Relaxed structures: Y3Co2Ni

In Y3Co2Ni, a fraction x of the Ni atoms was replaced by Pd. Every composition used one cell of 12 atoms with 2 of these sites, and the atoms and the lattice relaxed.

Y3Co2Ni (P4/mmm), spin-polarized, relaxed in HSE06:
{"group": "P4/mmm", "cell": {"a": 3.437, "c": 10.364}, "sites": [["Co", "2h", 0.5, 0.5, 0.1696], ["Ni", "1d", 0.5, 0.5, 0.5], ["Y", "1a", 0, 0, 0], ["Y", "2g", 0, 0, 0.3303]]}

Y3Co2Ni (P4/mmm), spin-polarized, relaxed in HISS:
{"group": "P4/mmm", "cell": {"a": 3.458, "c": 10.465}, "sites": [["Co", "2h", 0.5, 0.5, 0.1686], ["Ni", "1d", 0.5, 0.5, 0.5], ["Y", "1a", 0, 0, 0], ["Y", "2g", 0, 0, 0.3287]]}

Y6Co4NiPd (I4/mmm), spin-polarized, relaxed in PBEsol:
{"group": "I4/mmm", "cell": {"a": 4.711, "c": 20.05}, "sites": [["Co", "4e", 0, 0, 0.1663], ["Co", "4e", 0, 0, 0.3331], ["Ni", "2a", 0, 0, 0], ["Pd", "2b", 0, 0, 0.5], ["Y", "4d", 0, 0.5, 0.25], ["Y", "8g", 0, 0.5, 0.0868]]}

Y6Co4NiPd (I4/mmm), spin-polarized, relaxed in HSE06:
{"group": "I4/mmm", "cell": {"a": 4.88, "c": 20.697}, "sites": [["Co", "4e", 0, 0, 0.1649], ["Co", "4e", 0, 0, 0.334], ["Ni", "2a", 0, 0, 0], ["Pd", "2b", 0, 0, 0.5], ["Y", "4d", 0, 0.5, 0.25], ["Y", "8g", 0, 0.5, 0.0848]]}

Y6Co4NiPd (I4/mmm), spin-polarized, relaxed in HISS:
{"group": "I4/mmm", "cell": {"a": 4.908, "c": 20.906}, "sites": [["Co", "4e", 0, 0, 0.1653], ["Co", "4e", 0, 0, 0.3333], ["Ni", "2a", 0, 0, 0], ["Pd", "2b", 0, 0, 0.5], ["Y", "4d", 0, 0.5, 0.25], ["Y", "8g", 0, 0.5, 0.0855]]}

Y3Co2Pd (P4/mmm), spin-polarized, relaxed in r2SCAN:
{"group": "P4/mmm", "cell": {"a": 3.43, "c": 10.262}, "sites": [["Co", "2h", 0.5, 0.5, 0.1682], ["Pd", "1d", 0.5, 0.5, 0.5], ["Y", "1a", 0, 0, 0], ["Y", "2g", 0, 0, 0.3256]]}

Y3Co2Pd (P4/mmm), spin-polarized, relaxed in PBEsol:
{"group": "P4/mmm", "cell": {"a": 3.344, "c": 10.131}, "sites": [["Co", "2h", 0.5, 0.5, 0.1652], ["Pd", "1d", 0.5, 0.5, 0.5], ["Y", "1a", 0, 0, 0], ["Y", "2g", 0, 0, 0.3223]]}

Y3Co2Pd (P4/mmm), spin-polarized, relaxed in HSE06:
{"group": "P4/mmm", "cell": {"a": 3.47, "c": 10.371}, "sites": [["Co", "2h", 0.5, 0.5, 0.1684], ["Pd", "1d", 0.5, 0.5, 0.5], ["Y", "1a", 0, 0, 0], ["Y", "2g", 0, 0, 0.3284]]}

Y3Co2Pd (P4/mmm), spin-polarized, relaxed in HISS:
{"group": "P4/mmm", "cell": {"a": 3.485, "c": 10.418}, "sites": [["Co", "2h", 0.5, 0.5, 0.168], ["Pd", "1d", 0.5, 0.5, 0.5], ["Y", "1a", 0, 0, 0], ["Y", "2g", 0, 0, 0.3294]]}
